Magnetic moments of Co4SiP8 (I41/a)

The starting structure is that of Cu4SiP8 (I41/a), with Cu replaced by Co.

VASP relaxed the atoms and the lattice in PBE, with PBE PAW potentials (Si, P, Co), a 520 eV cutoff, Gaussian smearing of 0.1 eV and 5×5×5 k-points along the computed cell's own vectors. The spins are collinear and spin–orbit coupling is left out, so no moment has an orbital part. An atom's moment is the part within a sphere round it, so the atoms' moments needn't add up to the cell's.

Computing times, on virtual CPUs of a shared server
Method | k-points | Work | Runs | Total CPU time
PBE (VASP) | 5×5×5 | 1 cell of 26 atoms, relaxed | 6 | 6.5 h
A total includes any relaxation, mostly from another method's geometry, and further runs for band edges, spin states, other properties or references, whose cells and meshes can differ.

The atoms moved far, or the cell changed much in shape, as it relaxed. So its bonds may not be those of the starting structure. The PBE formation energy is against the pure elements, each relaxed by the same method, and has no fitted corrections. In a test on known compounds, such values lay typically 0.05 eV per atom from measured enthalpies, and over 0.18 in one case of ten. It doesn't show whether the crystal is stable against other compounds.

Property | Method and value
Net spin moment of the 26-atom cell | PBE gives 0.00 μB
Formation energy | PBE gives −0.243 eV/atom
Volume | PBE gives 14.16 Å³ per atom

In PBE the state given has no atom with a moment of 0.1 μB or more, and no gap or one of under 0.1 eV. Its spins started with sizes of 2.5 μB on Co. The crystal was first relaxed from a start with parallel spins, and two other patterns of signs were then tried at that geometry. Both ended with much the same moments as the first. An order that wasn't tried may lie lower. The relaxation kept the symmetry of the atoms and their starting spins. Any distortions of under 0.02 Å were then averaged out.

The crystal is tetragonal (I41/a). Its 26-atom cell in extended XYZ format, in Å:
26
Lattice="-5.462 5.462 3.0858 5.462 -5.462 3.0858 5.462 5.462 -3.0858" pbc="T T T"
Si 0 0 0
Si 0 5.462 1.543
P 4.518 1.493 -0.193
P 3.969 4.518 -1.736
P 3.969 -0.944 3.279
P -0.944 1.493 4.822
P 6.405 3.969 1.736
P 1.493 6.405 0.193
P 1.493 0.944 1.35
P 0.944 3.969 2.893
P -2.366 3.868 3.573
P -1.594 2.366 2.03
P 7.056 3.096 -1.055
P 7.828 1.594 0.488
P 2.366 1.594 4.141
P 1.594 3.096 -0.488
P 3.868 2.366 2.598
P 3.096 3.868 1.055
Co 5.074 -1.878 1.655
Co 3.584 5.85 0.112
Co 1.878 -0.388 3.198
Co 5.85 1.878 1.655
Co 0.388 1.878 2.974
Co 7.34 -0.388 1.431
Co 3.584 0.388 1.431
Co 5.074 3.584 -0.112

Spin moments in μB, in the same order of atoms:
PBE: 0.00 0.00 0.00 0.00 0.00 0.00 0.00 0.00 0.00 0.00 0.00 0.00 0.00 0.00 0.00 0.00 0.00 0.00 0.00 0.00 0.00 0.00 0.00 0.00 0.00 0.00